Relaxed structures: MoCo3

In MoCo3, one Co atom in 18 was replaced by Sn or Sb. All runs used one cell of 24 atoms, in which the atoms and the lattice relaxed.

Sn substituting for Co in MoCo3 (P63/mmc), 1 in 18, spin-polarized, relaxed in r2SCAN (doubtful):
24
Lattice="5.1582 0 4.1794 -2.5715 4.3941 4.1699 -2.5715 -4.3941 4.1699" pbc="T T T"
Co -1.29 -0.737 3.073
Co 1.301 -0.735 3.072
Co 0.008 1.426 3.135
Co -1.339 -3.681 5.208
Mo -2.707 -1.461 5.232
Mo 2.72 -1.461 5.201
Sn 0.006 -1.372 5.216
Co 3.924 0.734 5.233
Co -1.306 0.807 5.184
Co 1.318 0.807 5.249
Co -2.553 2.982 5.219
Mo 0.006 2.97 5.216
Mo -2.58 1.369 7.183
Co 2.585 -2.976 7.306
Co -3.9 -0.737 7.31
Co 0.005 1.426 7.298
Mo 2.585 1.445 7.306
Co 1.341 3.657 7.293
Mo 0.021 -3.025 7.419
Co -1.289 -0.735 7.361
Co 1.302 -0.737 7.36
Co -0.006 -1.412 9.384
Co -1.22 0.713 9.395
Co 1.246 0.734 9.379

Sn substituting for Co in MoCo3 (P63/mmc), 1 in 18, spin-polarized, relaxed in PBEsol:
24
Lattice="5.1259 0 4.0913 -2.5633 4.3815 4.0917 -2.5633 -4.3815 4.0917" pbc="T T T"
Co -1.291 -0.725 3.018
Co 1.291 -0.723 3.008
Co 0.007 1.412 3.069
Co -1.34 -3.66 5.109
Mo -2.706 -1.469 5.14
Mo 2.705 -1.469 5.089
Sn 0 -1.369 5.114
Co 3.914 0.708 5.13
Co -1.298 0.782 5.089
Co 1.297 0.782 5.14
Mo 0 2.943 5.114
Co -2.551 2.973 5.119
Mo -2.572 1.368 7.031
Co 1.338 3.675 7.145
Co 2.563 -2.949 7.16
Co -3.902 -0.707 7.176
Co -1.292 -0.723 7.221
Co 1.29 -0.725 7.211
Co -0.007 1.412 7.16
Mo 2.563 1.456 7.16
Mo 0.008 -3.014 7.29
Co -0.012 -1.408 9.201
Co -1.224 0.721 9.211
Co 1.211 0.708 9.19

Sb substituting for Co in MoCo3 (P63/mmc), 1 in 18, spin-polarized, relaxed in r2SCAN (doubtful):
24
Lattice="5.1552 0 4.1787 -2.5697 4.4028 4.169 -2.5697 -4.4028 4.169" pbc="T T T"
Co -1.297 -0.74 3.078
Co 1.298 -0.736 3.075
Co 0.006 1.433 3.134
Co -1.334 -3.687 5.21
Mo -2.706 -1.469 5.228
Mo 2.719 -1.469 5.203
Sb 0.007 -1.37 5.215
Co 3.921 0.734 5.236
Co -1.299 0.803 5.185
Co 1.312 0.803 5.246
Co -2.547 2.991 5.221
Mo 0.007 2.972 5.215
Mo -2.582 1.373 7.181
Co 2.584 -2.983 7.305
Co -3.896 -0.737 7.309
Co 0.007 1.433 7.296
Mo 2.584 1.455 7.305
Co 1.339 3.665 7.291
Mo 0.025 -3.03 7.418
Co -1.285 -0.736 7.355
Co 1.31 -0.74 7.353
Co -0.01 -1.412 9.379
Co -1.223 0.716 9.39
Co 1.247 0.734 9.373

Sb substituting for Co in MoCo3 (P63/mmc), 1 in 18, spin-polarized, relaxed in PBEsol:
24
Lattice="5.1209 0 4.0925 -2.5622 4.3826 4.0947 -2.5622 -4.3826 4.0947" pbc="T T T"
Co -1.292 -0.728 3.03
Co 1.288 -0.724 3.017
Co 0.005 1.416 3.068
Co -1.336 -3.658 5.119
Mo -2.71 -1.478 5.144
Mo 2.707 -1.478 5.09
Sb -0.001 -1.359 5.117
Co 3.908 0.703 5.137
Co -1.298 0.779 5.095
Co 1.295 0.779 5.14
Mo -0.001 2.94 5.117
Co -2.547 2.979 5.122
Mo -2.575 1.371 7.035
Co 1.335 3.676 7.148
Co 2.559 -2.952 7.164
Co -3.9 -0.706 7.181
Co -1.291 -0.724 7.217
Co 1.289 -0.728 7.205
Co -0.007 1.416 7.167
Mo 2.559 1.464 7.164
Mo 0.01 -3.012 7.295
Co -0.018 -1.404 9.207
Co -1.229 0.724 9.211
Co 1.21 0.703 9.19

Sb substituting for Co in MoCo3 (P63/mmc), 1 in 18, spin-polarized, relaxed in HSE06 (doubtful):
24
Lattice="5.3993 0 4.2645 -2.7556 4.5544 4.3337 -2.7556 -4.5544 4.3337" pbc="T T T"
Co 1.259 -0.851 3.145
Co -1.489 -0.694 3.229
Co 0.127 1.567 3.229
Mo 2.695 -1.368 5.344
Co -1.359 -3.905 5.397
Sb -0.047 -1.544 5.388
Mo -2.788 -1.368 5.433
Co -1.367 0.833 5.382
Co 1.274 0.833 5.394
Co 4.114 0.931 5.408
Co -2.853 3.062 5.385
Mo -0.047 3.054 5.388
Mo -2.812 1.35 7.443
Co 2.653 -3.147 7.521
Co 1.396 -0.694 7.548
Mo 2.653 1.524 7.521
Co -0.22 1.567 7.547
Co 1.291 3.686 7.542
Co -4.14 -0.869 7.568
Co -1.353 -0.851 7.632
Mo -0.037 -3.204 7.668
Co 1.192 0.931 9.633
Co 0.004 -1.493 9.725
Co -1.49 0.649 9.713
